Relaxed structures: Nb5Te4

In Nb5Te4, one Nb atom in 15 (12-fold site) was replaced by Sn, Pb or Bi. All runs used one cell of 27 atoms, in which the atoms and the lattice relaxed.

Sn substituting for Nb (12-fold site) in Nb5Te4 (I4/m), 1 in 15, relaxed in r2SCAN (VASP):
{"group": "C2/m", "cell": {"a": 14.787, "b": 11.387, "c": 10.323, "beta": 133.92}, "sites": [["Nb", "4h", 0, 0.2875, 0.5], ["Nb", "4i", 0.0823, 0.5, 0.4368], ["Nb", "4i", 0.1673, 0.5, 0.7728], ["Nb", "8j", 0.1144, 0.1373, 0.4255], ["Nb", "8j", 0.1881, 0.1348, 0.806], ["Sn", "2c", 0, 0, 0.5], ["Te", "4i", 0.07, 0, 0.891], ["Te", "4i", 0.1852, 0.5, 0.265], ["Te", "8j", 0.0672, 0.3201, 0.839], ["Te", "8j", 0.2365, 0.1779, 0.3021]]}

Sn substituting for Nb (12-fold site) in Nb5Te4 (I4/m), 1 in 15, relaxed in PBEsol (VASP):
{"group": "C2/m", "cell": {"a": 14.455, "b": 11.049, "c": 10.13, "beta": 134.06}, "sites": [["Nb", "4h", 0, 0.289, 0.5], ["Nb", "4i", 0.0954, 0.5, 0.4431], ["Nb", "4i", 0.1722, 0.5, 0.7929], ["Nb", "8j", 0.1282, 0.1393, 0.433], ["Nb", "8j", 0.1944, 0.1404, 0.8248], ["Sn", "2c", 0, 0, 0.5], ["Te", "4i", 0.0606, 0, 0.8876], ["Te", "4i", 0.1781, 0.5, 0.2469], ["Te", "8j", 0.0564, 0.3191, 0.8339], ["Te", "8j", 0.2312, 0.178, 0.2871]]}

Pb substituting for Nb (12-fold site) in Nb5Te4 (I4/m), 1 in 15, relaxed in r2SCAN (VASP):
{"group": "I4/m", "cell": {"a": 10.475, "c": 11.324}, "sites": [["Nb", "4e", 0, 0, 0.2894], ["Nb", "8h", 0.0963, 0.8411, 0.5], ["Nb", "16i", 0.1212, 0.8086, 0.1372], ["Pb", "2a", 0, 0, 0], ["Te", "8h", 0.0725, 0.3198, 0], ["Te", "16i", 0.0645, 0.2682, 0.3207]]}

Pb substituting for Nb (12-fold site) in Nb5Te4 (I4/m), 1 in 15, relaxed in PBEsol (VASP):
{"group": "I4/m", "cell": {"a": 10.293, "c": 10.968}, "sites": [["Nb", "4e", 0, 0, 0.2936], ["Nb", "8h", 0.1098, 0.8341, 0.5], ["Nb", "16i", 0.1314, 0.8036, 0.1417], ["Pb", "2a", 0, 0, 0], ["Te", "8h", 0.0637, 0.3241, 0], ["Te", "16i", 0.0559, 0.2733, 0.321]]}

Bi substituting for Nb (12-fold site) in Nb5Te4 (I4/m), 1 in 15, relaxed in r2SCAN (VASP):
{"group": "I4/m", "cell": {"a": 10.488, "c": 11.831}, "sites": [["Bi", "2a", 0, 0, 0], ["Nb", "4e", 0, 0, 0.3111], ["Nb", "8h", 0.0864, 0.8392, 0.5], ["Nb", "16i", 0.1036, 0.8227, 0.1469], ["Te", "8h", 0.0797, 0.3095, 0], ["Te", "16i", 0.0727, 0.2671, 0.3232]]}

Bi substituting for Nb (12-fold site) in Nb5Te4 (I4/m), 1 in 15, relaxed in PBEsol (VASP):
{"group": "I4/m", "cell": {"a": 10.264, "c": 11.121}, "sites": [["Bi", "2a", 0, 0, 0], ["Nb", "4e", 0, 0, 0.3003], ["Nb", "8h", 0.1074, 0.8356, 0.5], ["Nb", "16i", 0.1288, 0.8072, 0.1423], ["Te", "8h", 0.0637, 0.3234, 0], ["Te", "16i", 0.0574, 0.2739, 0.3216]]}
